Relaxed structures: YPt3

In YPt3, every Pt atom was replaced by Al, In or Pb. Each began in the structure of YPt3, and the atoms and the lattice relaxed within its symmetry.

YPt3 (Pm-3m), relaxed in PW91 (GPAW):
{"group": "Pm-3m", "cell": {"a": 4.123}, "sites": [["Pt", "3c", 0, 0.5, 0.5], ["Y", "1a", 0, 0, 0]]}

YPt3 (Pm-3m), relaxed in r2SCAN+SOC (VASP):
{"group": "Pm-3m", "cell": {"a": 4.098}, "sites": [["Pt", "3c", 0, 0.5, 0.5], ["Y", "1a", 0, 0, 0]]}

YPt3 (Pm-3m), relaxed in vdW-DF-cx (SIESTA):
{"group": "Pm-3m", "cell": {"a": 4.076}, "sites": [["Pt", "3c", 0, 0.5, 0.5], ["Y", "1a", 0, 0, 0]]}

YPb3 (Pm-3m), relaxed in PW91 (GPAW):
{"group": "Pm-3m", "cell": {"a": 4.883}, "sites": [["Pb", "3c", 0, 0.5, 0.5], ["Y", "1a", 0, 0, 0]]}

YPb3 (Pm-3m), relaxed in r2SCAN+SOC (VASP):
{"group": "Pm-3m", "cell": {"a": 4.861}, "sites": [["Pb", "3c", 0, 0.5, 0.5], ["Y", "1a", 0, 0, 0]]}

YAl3 (Pm-3m), held on the lattice of YPt3, relaxed in PBEsol (VASP):
{"group": "Pm-3m", "cell": {"a": 4.062}, "sites": [["Al", "3c", 0, 0.5, 0.5], ["Y", "1a", 0, 0, 0]]}

YAl3 (Pm-3m), held on the lattice of YPt3, relaxed in vdW-DF-cx (SIESTA):
{"group": "Pm-3m", "cell": {"a": 4.076}, "sites": [["Al", "3c", 0, 0.5, 0.5], ["Y", "1a", 0, 0, 0]]}
